Relaxed structures: HfPd5Al

The amount of Ti in HfPd5Al was varied, by putting it in place of one Hf atom in cells of 56 and 28 atoms. In each cell the atoms and the lattice relaxed.

HfPd5Al (P4/mmm), relaxed in HSE06 (our DFT code):
{"group": "P4/mmm", "cell": {"a": 4.003, "c": 6.94}, "sites": [["Al", "1d", 0.5, 0.5, 0.5], ["Hf", "1a", 0, 0, 0], ["Pd", "1c", 0.5, 0.5, 0], ["Pd", "4i", 0, 0.5, 0.2847]]}

HfPd5Al (P4/mmm), relaxed in HSEsol (our DFT code):
{"group": "P4/mmm", "cell": {"a": 3.966, "c": 6.881}, "sites": [["Al", "1d", 0.5, 0.5, 0.5], ["Hf", "1a", 0, 0, 0], ["Pd", "1c", 0.5, 0.5, 0], ["Pd", "4i", 0, 0.5, 0.2844]]}

HfPd5Al (P4/mmm), relaxed in optB88-vdW (CP2K):
{"group": "P4/mmm", "cell": {"a": 4.042, "c": 6.991}, "sites": [["Al", "1d", 0.5, 0.5, 0.5], ["Hf", "1a", 0, 0, 0], ["Pd", "1c", 0.5, 0.5, 0], ["Pd", "4i", 0, 0.5, 0.2832]]}

Ti substituting for Hf in HfPd5Al (P4/mmm), 12.5% Ti, relaxed in r2SCAN (our DFT code):
{"group": "I4/mmm", "cell": {"a": 11.329, "c": 13.808}, "sites": [["Al", "16n", 0, 0.2493, 0.2493], ["Hf", "2b", 0, 0, 0.5], ["Hf", "4c", 0, 0.5, 0], ["Hf", "8h", 0.2499, 0.2499, 0], ["Pd", "8i", 0, 0.249, 0], ["Pd", "8j", 0, 0.2498, 0.5], ["Pd", "16m", 0.1233, 0.1233, 0.1399], ["Pd", "16m", 0.125, 0.125, 0.3575], ["Pd", "32o", 0.1252, 0.3748, 0.1421], ["Ti", "2a", 0, 0, 0]]}

Ti substituting for Hf in HfPd5Al (P4/mmm), 12.5% Ti, relaxed in PBEsol (our DFT code):
{"group": "I4/mmm", "cell": {"a": 11.258, "c": 13.753}, "sites": [["Al", "16n", 0, 0.2492, 0.2493], ["Hf", "2b", 0, 0, 0.5], ["Hf", "4c", 0, 0.5, 0], ["Hf", "8h", 0.2498, 0.2498, 0], ["Pd", "8i", 0, 0.2489, 0], ["Pd", "8j", 0, 0.2499, 0.5], ["Pd", "16m", 0.1232, 0.1232, 0.1396], ["Pd", "16m", 0.125, 0.125, 0.3579], ["Pd", "32o", 0.1252, 0.3748, 0.1418], ["Ti", "2a", 0, 0, 0]]}

Ti substituting for Hf in HfPd5Al (P4/mmm), 25% Ti, relaxed in r2SCAN (our DFT code):
{"group": "I4/mmm", "cell": {"a": 7.991, "c": 13.812}, "sites": [["Al", "8f", 0.25, 0.25, 0.25], ["Hf", "2b", 0, 0, 0.5], ["Hf", "4c", 0, 0.5, 0], ["Pd", "8h", 0.2484, 0.2484, 0], ["Pd", "16n", 0, 0.2466, 0.1406], ["Pd", "16n", 0, 0.2508, 0.358], ["Ti", "2a", 0, 0, 0]]}

Ti substituting for Hf in HfPd5Al (P4/mmm), 25% Ti, relaxed in PBEsol (our DFT code):
{"group": "I4/mmm", "cell": {"a": 7.943, "c": 13.753}, "sites": [["Al", "8f", 0.25, 0.25, 0.25], ["Hf", "2b", 0, 0, 0.5], ["Hf", "4c", 0, 0.5, 0], ["Pd", "8h", 0.2483, 0.2483, 0], ["Pd", "16n", 0, 0.2465, 0.1402], ["Pd", "16n", 0, 0.2508, 0.3583], ["Ti", "2a", 0, 0, 0]]}

Ti substituting for Hf in HfPd5Al (P4/mmm), 25% Ti, relaxed in HSE06 (our DFT code):
{"group": "I4/mmm", "cell": {"a": 7.985, "c": 13.812}, "sites": [["Al", "8f", 0.25, 0.25, 0.25], ["Hf", "2b", 0, 0, 0.5], ["Hf", "4c", 0, 0.5, 0], ["Pd", "8h", 0.2485, 0.2485, 0], ["Pd", "16n", 0, 0.2464, 0.1407], ["Pd", "16n", 0, 0.2508, 0.3576], ["Ti", "2a", 0, 0, 0]]}

Ti substituting for Hf in HfPd5Al (P4/mmm), 25% Ti, relaxed in HSEsol (our DFT code):
{"group": "I4/mmm", "cell": {"a": 7.911, "c": 13.694}, "sites": [["Al", "8f", 0.25, 0.25, 0.25], ["Hf", "2b", 0, 0, 0.5], ["Hf", "4c", 0, 0.5, 0], ["Pd", "8h", 0.2484, 0.2484, 0], ["Pd", "16n", 0, 0.2464, 0.1406], ["Pd", "16n", 0, 0.2508, 0.3577], ["Ti", "2a", 0, 0, 0]]}

Ti substituting for Hf in HfPd5Al (P4/mmm), 25% Ti, relaxed in optB88-vdW (CP2K):
{"group": "I4/mmm", "cell": {"a": 8.058, "c": 13.95}, "sites": [["Al", "8f", 0.25, 0.25, 0.25], ["Hf", "2b", 0, 0, 0.5], ["Hf", "4c", 0, 0.5, 0], ["Pd", "8h", 0.2486, 0.2486, 0], ["Pd", "16n", 0, 0.2467, 0.1402], ["Pd", "16n", 0, 0.2507, 0.3584], ["Ti", "2a", 0, 0, 0]]}
